Relaxed structures: ZnSiO3

The crystal structure of ZnSiO3 was changed from Ibam to R-3 or C2/c. The composition was held, and the atoms and the lattice relaxed within each structure's symmetry.

ZnSiO3 (R-3), relaxed in vdW-DF2 (SIESTA):
{"group": "R-3", "cell": {"a": 4.907, "c": 14.149}, "sites": [["O", "18f", 0.0097, 0.3839, 0.4279], ["Si", "6c", 0, 0, 0.1595], ["Zn", "6c", 0, 0, 0.371]]}

ZnSiO3 (R-3), relaxed in PBE+D3(BJ) (CP2K):
{"group": "R-3", "cell": {"a": 4.787, "c": 13.883}, "sites": [["O", "18f", 0.0091, 0.6262, 0.4281], ["Si", "6c", 0, 0, 0.1603], ["Zn", "6c", 0, 0, 0.3692]]}
